Computed properties of Ag2AuIn (Fm-3m)

Ag2AuIn was built from Pd2AuIn (Fm-3m) by replacing Pd by Ag.

VASP relaxed the cell in PBE, with PBE PAW potentials (Ag, In_d, Au), a 450 eV cutoff, Gaussian smearing of 0.1 eV. A copy was also relaxed with the machine-learned potential PET-OMat-S.

Computing times, on virtual CPUs of a shared server
Method | k-points | One run
PBE (VASP) | 9×9×9 | 42 s on 1 CPU
PET-OMat-S | n/a | under 1 s on 1 CPU
One run is the wall time to compute the 4-atom cell from scratch, at fixed geometry with those k-points, plus any analysis of its bands, orbitals and charges, which differs between methods.

A machine-learned potential finds that this structure, once disturbed, distorts and gains at least 60 meV per atom. The density of states is a broadened average over interpolated bands, and can be 20% or more from the value at the Fermi level itself. The Fermi velocity is from interpolated bands, which at times puts it 10 to 20% too low.

Cubic, Fm-3m (No. 225), with a = 6.731 Å
Ag 8c (1/4, 1/4, 1/4)
In 4a (0, 0, 0)
Au 4b (0, 0, 1/2)

At 0 K, PBE finds no imaginary vibration at the zone centre, though PET-OMat-S finds almost no stiffness against one strain.

Property | Method and value
Formation energy (eV/atom) | PBE gives −0.053, PET-OMat-S gives −0.065
Volume per atom (Å³) | PBE gives 19.06, PET-OMat-S gives 18.88
Density of states at E_F (states/eV per atom) | PBE gives 0.28
Highest phonon at Γ (cm⁻¹) | PBE gives 126, PET-OMat-S gives 129
Mean Fermi velocity (10⁵ m/s) | PBE gives 12.7

It has no band gap in PBE.